Relaxed structures: GaSb

The crystal structure of GaSb was changed from P4/nmm to rocksalt or Pa-3. The composition was held, and the atoms and the lattice relaxed within each structure's symmetry.

GaSb (P4/nmm), unstable to distortion according to a learned potential, relaxed in LDA (SIESTA):
{"group": "P4/nmm", "origin": 2, "cell": {"a": 3.175, "c": 8.967}, "sites": [["Ga", "2c", 0.25, 0.25, 0.0989], ["Sb", "2c", 0.25, 0.25, 0.6595]]}

GaSb (Fm-3m), relaxed in rev-vdW-DF2 (Quantum ESPRESSO):
{"group": "Fm-3m", "cell": {"a": 5.769}, "sites": [["Ga", "4a", 0, 0, 0], ["Sb", "4b", 0, 0, 0.5]]}

GaSb (Fm-3m), relaxed in LDA (SIESTA):
{"group": "Fm-3m", "cell": {"a": 5.696}, "sites": [["Ga", "4a", 0, 0, 0], ["Sb", "4b", 0, 0, 0.5]]}

GaSb (Pa-3), relaxed in rev-vdW-DF2 (Quantum ESPRESSO):
{"group": "Pa-3", "cell": {"a": 7.542}, "sites": [["Ga", "8c", 0.1593, 0.6593, 0.8407], ["Sb", "8c", 0.1368, 0.1368, 0.1368]]}

GaSb (Pa-3), relaxed in LDA (SIESTA):
{"group": "Pa-3", "cell": {"a": 7.438}, "sites": [["Ga", "8c", 0.1591, 0.6591, 0.8409], ["Sb", "8c", 0.1365, 0.1365, 0.1365]]}
